Relaxed structures: MnGaAl

One point defect at a time was put into MnGaAl: Ga-on-Mn antisite; Mn-on-Ga antisite; H interstitial. The perfect cell has 24 atoms. Its lattice was held, and the atoms relaxed.

A neutral Ga-on-Mn antisite in MnGaAl (P42/mmc), 24-atom cell, spin-polarized, relaxed in r2SCAN (VASP):
{"group": "I-4m2", "cell": {"a": 8.598, "c": 10.534}, "sites": [["Al", "8i", 0, 0.2482, 0.6272], ["Al", "8i", 0, 0.2584, 0.1296], ["Ga", "2a", 0, 0, 0], ["Ga", "8i", 0, 0.2482, 0.3745], ["Ga", "8i", 0, 0.2592, 0.8716], ["Mn", "2b", 0, 0, 0.5], ["Mn", "2c", 0, 0.5, 0.25], ["Mn", "2d", 0, 0.5, 0.75], ["Mn", "4e", 0, 0, 0.241], ["Mn", "4f", 0, 0.5, 0.0001]]}

A neutral Ga-on-Mn antisite in MnGaAl (P42/mmc), 24-atom cell, spin-polarized, relaxed in PBEsol (GPAW):
{"group": "I-4m2", "cell": {"a": 8.424, "c": 10.519}, "sites": [["Al", "8i", 0, 0.2477, 0.626], ["Al", "8i", 0, 0.2604, 0.1311], ["Ga", "2a", 0, 0, 0], ["Ga", "8i", 0, 0.248, 0.3755], ["Ga", "8i", 0, 0.2613, 0.871], ["Mn", "2b", 0, 0, 0.5], ["Mn", "2c", 0, 0.5, 0.25], ["Mn", "2d", 0, 0.5, 0.75], ["Mn", "4e", 0, 0, 0.2377], ["Mn", "4f", 0, 0.5, 0.5003]]}

A neutral Mn-on-Ga antisite in MnGaAl (P42/mmc), 24-atom cell, spin-polarized, relaxed in r2SCAN (VASP):
{"group": "Immm", "cell": {"a": 8.598, "b": 8.598, "c": 10.534}, "sites": [["Al", "4i", 0, 0, 0.251], ["Al", "4j", 0, 0.5, 0.2442], ["Al", "8n", 0.245, 0.2642, 0], ["Ga", "2a", 0, 0, 0], ["Ga", "2b", 0, 0.5, 0.5], ["Ga", "2c", 0, 0, 0.5], ["Ga", "8k", 0.25, 0.25, 0.25], ["Mn", "2d", 0, 0.5, 0], ["Mn", "8l", 0, 0.2443, 0.1277], ["Mn", "8l", 0, 0.251, 0.3768]]}

A neutral Mn-on-Ga antisite in MnGaAl (P42/mmc), 24-atom cell, spin-polarized, relaxed in PBEsol (GPAW):
{"group": "Immm", "cell": {"a": 8.424, "b": 8.424, "c": 10.519}, "sites": [["Al", "4i", 0, 0, 0.2506], ["Al", "4j", 0, 0.5, 0.2446], ["Al", "8n", 0.247, 0.2675, 0], ["Ga", "2a", 0, 0, 0], ["Ga", "2b", 0, 0.5, 0.5], ["Ga", "2c", 0, 0, 0.5], ["Ga", "8k", 0.25, 0.25, 0.25], ["Mn", "2d", 0, 0.5, 0], ["Mn", "8l", 0, 0.2493, 0.1257], ["Mn", "8l", 0, 0.2501, 0.3757]]}

A neutral H interstitial in MnGaAl (P42/mmc), 24-atom cell, spin-polarized, relaxed in r2SCAN (VASP):
25
Lattice="-4.299 4.299 5.2669 4.299 4.299 5.2669 -4.299 4.299 -5.2669" pbc="T T T"
Mn -4.33 4.354 -4.003
Mn -4.338 4.342 -1.384
Ga -0.058 6.498 -0.054
Ga -0.049 2.205 -0.046
Al -2.21 4.356 -0.029
Ga -4.336 6.47 -0.041
Mn -0.059 4.359 1.265
Mn -4.325 8.625 1.263
Al -0.049 2.204 2.565
Ga -2.214 4.348 2.569
Ga 2.079 4.503 2.609
Al -4.328 6.474 2.557
Al -0.093 6.5 2.556
Ga -6.479 8.635 2.574
Ga -2.186 8.626 2.582
Mn -4.342 4.346 3.912
Mn -0.048 4.337 3.898
Mn -4.343 8.64 3.898
Al -2.181 4.336 5.23
Al 2.115 4.292 5.239
Ga 0.118 6.464 5.186
Al -2.208 8.735 5.227
H -1.226 7.458 6.531
Mn -0.102 8.583 6.531
Al 0.051 6.476 7.835

A neutral H interstitial in MnGaAl (P42/mmc), 24-atom cell, spin-polarized, relaxed in PBEsol (GPAW):
25
Lattice="-4.212 4.212 5.2595 4.212 4.212 5.2595 -4.212 4.212 -5.2595" pbc="T T T"
Mn -4.243 4.266 -3.997
Mn -4.244 4.261 -1.383
Ga -4.261 6.348 -0.052
Ga -0.046 6.371 -0.052
Ga -0.049 2.16 -0.048
Al -2.157 4.276 -0.048
Mn -0.059 4.273 1.261
Mn -4.235 8.449 1.263
Al -0.025 2.159 2.574
Ga -2.16 4.247 2.576
Ga 2.037 4.399 2.618
Al -4.232 6.351 2.572
Al -0.099 6.374 2.566
Ga -6.349 8.459 2.572
Ga -2.137 8.463 2.577
Mn -4.247 4.264 3.908
Mn -0.042 4.254 3.892
Mn -4.252 8.468 3.892
Al 2.077 4.197 5.218
Al -2.137 4.271 5.21
Ga 0.103 6.333 5.166
Al -2.166 8.542 5.191
H -1.229 7.279 6.522
Mn -0.106 8.402 6.522
Al 0.033 6.342 7.852
